Relaxed structures: ScInN2

Films of ScInN2 with (11-20) faces were cut to different thicknesses. Each has the bulk's composition, and bare surfaces. Indices refer to the conventional cell of the ordered crystal (P3m1). The in-plane lattice was held at the bulk's, and all atoms relaxed.

ScInN2 (P3m1), relaxed in HSE06:
{"group": "P3m1", "cell": {"a": 3.552, "c": 10.817}, "sites": [["In", "1a", 0, 0, 0.7541], ["In", "1c", "2/3", "1/3", 0.4926], ["N", "1a", 0, 0, 0.4335], ["N", "1a", 0, 0, 0.9565], ["N", "1c", "2/3", "1/3", 0.1905], ["N", "1c", "2/3", "1/3", 0.6952], ["Sc", "1a", 0, 0, 0.2386], ["Sc", "1c", "2/3", "1/3", 0.999]]}

The (11-20) surface of ScInN2 (P3m1), 3.6 Å film, relaxed in HSE06:
16
Lattice="10.8173 0 0 0 6.152 0 0 0 14.7822" pbc="T T F"
N 6.279 3.056 6.478
N 3.384 5.107 6.546
Sc 10.758 5.146 6.501
Sc 8.29 3.133 6.597
N 0.416 3.179 6.644
N 8.825 5.064 6.622
In 2.485 3.279 6.848
In 5.428 4.847 6.95
In 5.428 1.771 7.832
In 2.485 0.203 7.934
N 0.416 0.103 8.138
Sc 8.29 0.057 8.186
N 3.384 2.031 8.236
N 8.825 1.988 8.16
Sc 10.758 2.07 8.281
N 6.279 6.132 8.305

The (11-20) surface of ScInN2 (P3m1), 3.6 Å film, relaxed in PBEsol:
16
Lattice="10.658 0 0 0 6.1673 0 0 0 14.7822" pbc="T T F"
Sc 10.621 5.187 6.445
N 6.234 3.062 6.463
N 3.303 5.102 6.546
Sc 8.262 3.146 6.59
N 0.299 3.183 6.639
N 8.698 5.109 6.578
In 2.401 3.26 6.831
In 5.371 4.844 6.981
In 5.371 1.76 7.802
In 2.401 0.177 7.951
N 0.299 0.099 8.143
Sc 8.262 0.062 8.192
N 3.303 2.018 8.237
N 8.698 2.025 8.205
Sc 10.621 2.103 8.337
N 6.234 6.146 8.319

The (11-20) surface of ScInN2 (P3m1), 3.6 Å film, relaxed in r2SCAN:
16
Lattice="10.7985 0 0 0 6.1748 0 0 0 14.7822" pbc="T T F"
N 6.288 3.068 6.47
N 3.363 5.119 6.546
Sc 10.749 5.18 6.472
Sc 8.313 3.145 6.584
N 0.373 3.189 6.636
N 8.812 5.097 6.605
In 2.463 3.273 6.827
In 5.425 4.86 6.96
In 5.425 1.773 7.822
In 2.463 0.186 7.956
N 0.373 0.102 8.146
Sc 8.313 0.058 8.198
N 3.363 2.031 8.236
N 8.812 2.01 8.177
Sc 10.749 2.093 8.31
N 6.288 6.155 8.312

The (11-20) surface of ScInN2 (P3m1), 5.3 Å film, relaxed in HSE06:
24
Lattice="10.8173 0 0 0 6.152 0 0 0 16.5644" pbc="T T F"
N 3.286 5.144 6.446
N 6.276 3.075 6.522
N 0.42 3.124 6.553
Sc 8.279 3.163 6.582
N 8.862 5.083 6.621
Sc 10.812 5.118 6.554
In 2.498 3.231 6.672
In 5.357 4.902 6.664
In 2.716 0.014 8.282
In 5.577 2.048 8.282
N 8.751 2.042 8.282
Sc 10.805 2.041 8.282
N 3.339 2.064 8.282
N 0.534 6.142 8.282
N 6.075 6.128 8.282
Sc 8.219 6.125 8.282
In 2.498 3.231 9.892
In 5.357 4.902 9.901
N 8.862 5.083 9.944
N 0.42 3.124 10.012
N 6.276 3.075 10.042
Sc 8.279 3.163 9.983
Sc 10.812 5.118 10.011
N 3.286 5.144 10.118

The (11-20) surface of ScInN2 (P3m1), 5.3 Å film, relaxed in PBEsol:
24
Lattice="10.658 0 0 0 6.1673 0 0 0 16.5644" pbc="T T F"
N 3.204 5.166 6.413
N 0.34 3.138 6.541
N 6.201 3.064 6.498
Sc 0.018 5.156 6.527
Sc 8.218 3.169 6.571
N 8.728 5.107 6.608
In 2.44 3.232 6.665
In 5.295 4.902 6.659
Sc 0.004 2.043 8.282
N 3.271 2.057 8.282
In 5.525 2.061 8.282
N 8.624 2.05 8.282
N 0.48 6.149 8.282
N 5.991 6.143 8.282
Sc 8.133 6.142 8.282
In 2.677 6.161 8.282
In 2.44 3.232 9.9
In 5.295 4.902 9.906
N 0.34 3.138 10.023
Sc 8.218 3.169 9.994
N 8.728 5.107 9.956
Sc 0.018 5.156 10.037
N 6.201 3.064 10.066
N 3.204 5.166 10.152

The (11-20) surface of ScInN2 (P3m1), 5.3 Å film, relaxed in r2SCAN:
24
Lattice="10.7985 0 0 0 6.1748 0 0 0 16.5644" pbc="T T F"
N 3.261 5.163 6.43
N 0.388 3.139 6.544
N 6.278 3.082 6.516
Sc 0.008 5.153 6.532
Sc 8.294 3.173 6.568
N 8.85 5.109 6.614
In 2.483 3.232 6.659
In 5.349 4.916 6.654
In 2.712 0.006 8.282
Sc 10.791 2.045 8.282
N 3.325 2.067 8.282
In 5.576 2.057 8.282
N 8.737 2.052 8.282
N 6.062 6.149 8.282
N 0.521 6.16 8.282
Sc 8.214 6.152 8.282
In 2.483 3.232 9.906
In 5.349 4.916 9.911
N 0.388 3.139 10.02
N 6.278 3.082 10.048
Sc 8.294 3.173 9.997
N 8.85 5.109 9.95
Sc 0.008 5.153 10.032
N 3.261 5.163 10.134

The (11-20) surface of ScInN2 (P3m1), 7.1 Å film, relaxed in HSE06:
32
Lattice="10.8173 0 0 0 6.152 0 0 0 18.3466" pbc="T T F"
N 6.327 3.093 6.534
N 3.281 5.11 6.453
Sc 10.815 5.147 6.537
N 0.36 3.142 6.611
Sc 8.336 3.169 6.611
N 8.87 5.105 6.641
In 2.444 3.228 6.739
In 5.35 4.884 6.722
In 2.712 0.008 8.229
In 5.538 2.034 8.186
N 8.75 2.041 8.307
Sc 10.806 2.033 8.333
N 3.33 2.057 8.26
N 0.536 6.149 8.255
N 6.077 6.125 8.278
Sc 8.199 6.144 8.264
N 8.75 5.117 10.04
Sc 10.806 5.109 10.014
N 6.077 3.049 10.069
N 0.536 3.073 10.092
In 2.712 3.084 10.117
Sc 8.199 3.068 10.083
N 3.33 5.133 10.087
In 5.538 5.11 10.161
In 2.444 0.152 11.607
In 5.35 1.808 11.624
N 0.36 0.066 11.735
Sc 8.336 0.093 11.736
N 8.87 2.029 11.706
N 6.327 0.017 11.812
Sc 10.815 2.071 11.81
N 3.281 2.034 11.893

The (11-20) surface of ScInN2 (P3m1), 7.1 Å film, relaxed in PBEsol:
32
Lattice="10.658 0 0 0 6.1673 0 0 0 18.3466" pbc="T T F"
N 3.191 5.122 6.42
N 6.279 3.089 6.517
Sc 0.024 5.197 6.503
N 0.252 3.163 6.619
Sc 8.305 3.184 6.612
N 8.743 5.144 6.621
In 2.361 3.228 6.736
In 5.279 4.87 6.713
In 5.487 2.042 8.175
N 3.264 2.055 8.25
N 0.497 6.16 8.246
In 2.682 6.16 8.23
N 8.62 2.045 8.325
N 5.978 6.133 8.274
Sc 8.1 6.163 8.26
Sc 0.001 2.027 8.355
Sc 0.001 5.111 9.992
N 8.62 5.128 10.022
N 5.978 3.05 10.073
N 0.497 3.076 10.101
In 2.682 3.077 10.116
Sc 8.1 3.079 10.087
N 3.264 5.138 10.097
In 5.487 5.125 10.172
In 2.361 0.145 11.611
In 5.279 1.787 11.633
N 0.252 0.08 11.728
Sc 8.305 0.101 11.734
N 8.743 2.061 11.725
N 6.279 0.006 11.829
Sc 0.024 2.114 11.844
N 3.191 2.038 11.927

The (11-20) surface of ScInN2 (P3m1), 7.1 Å film, relaxed in r2SCAN:
32
Lattice="10.7985 0 0 0 6.1748 0 0 0 18.3466" pbc="T T F"
N 3.259 5.127 6.436
N 6.336 3.101 6.525
Sc 0.009 5.185 6.51
N 0.32 3.159 6.605
Sc 8.359 3.181 6.598
N 8.857 5.134 6.629
In 2.423 3.231 6.721
In 5.344 4.894 6.71
In 2.711 0.002 8.229
In 5.535 2.042 8.178
N 0.526 6.169 8.249
Sc 10.792 2.036 8.338
N 3.316 2.062 8.252
N 8.735 2.05 8.311
N 6.061 6.145 8.277
Sc 8.19 6.17 8.26
N 8.735 5.138 10.035
Sc 10.792 5.123 10.008
N 0.526 3.082 10.098
In 2.711 3.089 10.118
N 6.061 3.058 10.07
Sc 8.19 3.083 10.086
N 3.316 5.149 10.094
In 5.535 5.13 10.169
In 2.423 0.144 11.626
In 5.344 1.807 11.637
N 0.32 0.072 11.742
Sc 8.359 0.093 11.749
N 8.857 2.047 11.718
N 6.336 0.014 11.822
Sc 0.009 2.098 11.836
N 3.259 2.04 11.911

The (11-20) surface of ScInN2 (P3m1), 8.9 Å film, relaxed in HSE06:
40
Lattice="10.8173 0 0 0 6.152 0 0 0 20.1288" pbc="T T F"
N 6.316 3.102 6.541
N 3.269 5.124 6.459
N 0.373 3.138 6.588
Sc 8.322 3.17 6.609
Sc 0 5.142 6.551
N 8.873 5.097 6.645
In 2.455 3.229 6.721
In 5.339 4.894 6.711
N 3.329 2.044 8.245
In 5.54 2.041 8.21
In 2.68 0.002 8.258
N 8.753 2.049 8.316
Sc 10.811 2.044 8.315
N 0.499 6.144 8.289
N 6.105 6.138 8.258
Sc 8.232 6.141 8.279
N 6.074 3.048 10.064
N 0.539 3.068 10.064
In 2.723 3.07 10.064
Sc 8.181 3.081 10.064
Sc 0.009 5.103 10.064
N 3.309 5.139 10.064
In 5.497 5.123 10.064
N 8.748 5.118 10.064
N 8.753 2.049 11.813
Sc 10.811 2.044 11.814
N 0.499 6.144 11.84
In 2.68 0.002 11.871
N 3.329 2.044 11.884
In 5.54 2.041 11.918
N 6.105 6.138 11.871
Sc 8.232 6.141 11.85
In 2.455 3.229 13.408
In 5.339 4.894 13.418
N 0.373 3.138 13.54
Sc 8.322 3.17 13.52
N 8.873 5.097 13.484
N 6.316 3.102 13.588
Sc 0 5.142 13.578
N 3.269 5.124 13.67

The (11-20) surface of ScInN2 (P3m1), 8.9 Å film, relaxed in PBEsol:
40
Lattice="10.658 0 0 0 6.1673 0 0 0 20.1288" pbc="T T F"
N 3.173 5.139 6.424
N 6.266 3.104 6.52
Sc 0.027 5.191 6.52
N 0.266 3.158 6.585
Sc 8.289 3.185 6.602
N 8.748 5.135 6.627
In 2.373 3.229 6.714
In 5.261 4.885 6.704
N 3.264 2.039 8.23
In 5.489 2.047 8.189
N 6.022 6.149 8.245
Sc 0.007 2.044 8.329
N 8.624 2.057 8.326
N 0.443 6.154 8.289
In 2.635 6.157 8.255
Sc 8.147 6.159 8.279
N 5.969 3.047 10.064
N 0.514 3.076 10.064
In 2.704 3.068 10.064
Sc 8.074 3.089 10.064
Sc 0.02 5.105 10.064
N 3.249 5.148 10.064
In 5.449 5.139 10.064
N 8.611 5.124 10.064
Sc 0.007 2.044 11.8
N 8.624 2.057 11.803
N 0.443 6.154 11.839
Sc 8.147 6.159 11.85
N 3.264 2.039 11.899
In 5.489 2.047 11.939
N 6.022 6.149 11.884
In 2.635 6.157 11.874
In 2.373 3.229 13.415
In 5.261 4.885 13.425
N 0.266 3.158 13.544
Sc 8.289 3.185 13.527
N 8.748 5.135 13.502
N 6.266 3.104 13.609
Sc 0.027 5.191 13.608
N 3.173 5.139 13.705

The (11-20) surface of ScInN2 (P3m1), 8.9 Å film, relaxed in r2SCAN:
40
Lattice="10.7985 0 0 0 6.1748 0 0 0 20.1288" pbc="T T F"
N 3.245 5.144 6.437
N 6.323 3.111 6.528
Sc 0.012 5.179 6.523
N 0.336 3.154 6.576
Sc 8.342 3.181 6.59
N 8.861 5.124 6.63
In 2.436 3.233 6.7
In 5.331 4.907 6.696
N 3.316 2.048 8.236
In 5.537 2.049 8.199
N 6.096 6.159 8.25
Sc 10.797 2.049 8.314
N 8.738 2.059 8.314
N 0.483 6.164 8.283
In 2.673 6.172 8.252
Sc 8.229 6.167 8.273
N 0.532 3.08 10.064
In 2.723 3.079 10.064
N 6.058 3.055 10.064
Sc 8.172 3.093 10.064
Sc 0.013 5.119 10.064
In 5.496 5.141 10.064
N 8.729 5.136 10.064
N 3.298 5.156 10.064
Sc 10.797 2.049 11.815
N 8.738 2.059 11.814
N 0.483 6.164 11.846
N 3.316 2.048 11.893
In 5.537 2.049 11.93
In 2.673 6.172 11.877
N 6.096 6.159 11.879
Sc 8.229 6.167 11.855
In 2.436 3.233 13.429
In 5.331 4.907 13.433
Sc 8.342 3.181 13.539
N 8.861 5.124 13.499
N 6.323 3.111 13.601
N 0.336 3.154 13.553
Sc 0.012 5.179 13.606
N 3.245 5.144 13.692
